Relaxed structures: Ca3NSb

In Ca3NSb, every Ca atom was replaced by Zn or Sr. Each began in the structure of Ca3NSb, and the atoms and the lattice relaxed within its symmetry.

Ca3NSb (Pm-3m), relaxed in LDA (VASP):
{"group": "Pm-3m", "cell": {"a": 4.746}, "sites": [["Ca", "3c", 0, 0.5, 0.5], ["N", "1b", 0.5, 0.5, 0.5], ["Sb", "1a", 0, 0, 0]]}

Zn3NSb (Pm-3m), unstable to distortion according to a learned potential, relaxed in PBEsol (Quantum ESPRESSO):
{"group": "Pm-3m", "cell": {"a": 4.223}, "sites": [["N", "1b", 0.5, 0.5, 0.5], ["Sb", "1a", 0, 0, 0], ["Zn", "3c", 0, 0.5, 0.5]]}

Sr3NSb (Pm-3m), held on the lattice of Ca3NSb, relaxed in PBEsol (Quantum ESPRESSO):
{"group": "Pm-3m", "cell": {"a": 4.801}, "sites": [["N", "1b", 0.5, 0.5, 0.5], ["Sb", "1a", 0, 0, 0], ["Sr", "3c", 0, 0.5, 0.5]]}
